Crystal record: Lu3Ru2Zn4 (C2/m)

Lu3Ru2Zn4 was derived from La3Ru2Zn4 (C2/m) by replacing La by Lu.

Method
The geometry is from r2SCAN (500 eV cutoff) under symmetry constraints. Values from the hybrid HSE06 and PBEsol follow a separate relaxation.

Computing times, on virtual CPUs of a shared AMD EPYC server
Method | k-points | One run
r2SCAN | 9×9×4 | 2 min on 1 CPU
PBEsol | 9×9×4 | 74 s on 1 CPU
r2SCAN+SOC | 9×9×4 | 2.1 min on 4 CPUs
HSE06 | 9×9×4 | 70 s on 12 CPUs
One run is the wall time to compute the 9-atom cell from scratch, at fixed geometry with those k-points, plus any analysis of its bands, orbitals and charges, which differs between methods.

The cell's proportions changed by 23% as it relaxed. HSE06 tends to make a metal's bands too wide and its moments too large, so a GGA is often nearer to measurement. The density of states is a broadened average over interpolated bands, and can be 20% or more from the value at the Fermi level itself.

Structure
The crystal is monoclinic (C2/m). Its primitive cell in JSON:
{"lattice_angstrom": [[5.0364, -2.1063, -0.4251], [5.0364, 2.1063, -0.4251], [-3.4382, 0.0, 7.898]], "species": ["Zn", "Zn", "Zn", "Zn", "Ru", "Ru", "Lu", "Lu", "Lu"], "fractional": [[0.0039, 0.0039, 0.3533], [0.9961, 0.9961, 0.6467], [0.2698, 0.2698, 0.9233], [0.7302, 0.7302, 0.0767], [0.4374, 0.4374, 0.7666], [0.5626, 0.5626, 0.2334], [0.0, 0.0, 0.0], [0.3057, 0.3057, 0.3785], [0.6943, 0.6943, 0.6215]]}

Properties
Property | r2SCAN | HSE06 | PBEsol
Formation energy (eV/atom) | −0.364 | −0.357 | −0.309
Volume per atom (Å³) | 17.93 | 18.59 | 17.56
Bulk modulus (GPa) | 95 | n/a | 99
Density of states at E_F (states/eV per atom) | 0.44 | 0.36 | 0.49
Shear modulus (GPa) | 34 | n/a | 37
Debye temperature from elasticity (K) | 233 | n/a | 241

It has no band gap in r2SCAN. It has none in HSE06 either.

Stability
At 0 K, PBEsol finds no imaginary vibration at the zone centre.